Relaxed structures: Hg2BiBr

Hydrostatic pressure was applied to Hg2BiBr. The atoms and the lattice relaxed at each pressure.

Hg2BiBr (R-3m), at 4 GPa, relaxed in PBE (doubtful):
{"group": "R-3m", "cell": {"a": 4.192, "c": 22.122}, "sites": [["Bi", "3b", 0, 0, 0.5], ["Br", "3a", 0, 0, 0], ["Hg", "6c", 0, 0, 0.2469]]}

Hg2BiBr (R-3m), at 6 GPa, relaxed in PBE (doubtful):
{"group": "R-3m", "cell": {"a": 4.098, "c": 22.259}, "sites": [["Bi", "3b", 0, 0, 0.5], ["Br", "3a", 0, 0, 0], ["Hg", "6c", 0, 0, 0.2481]]}
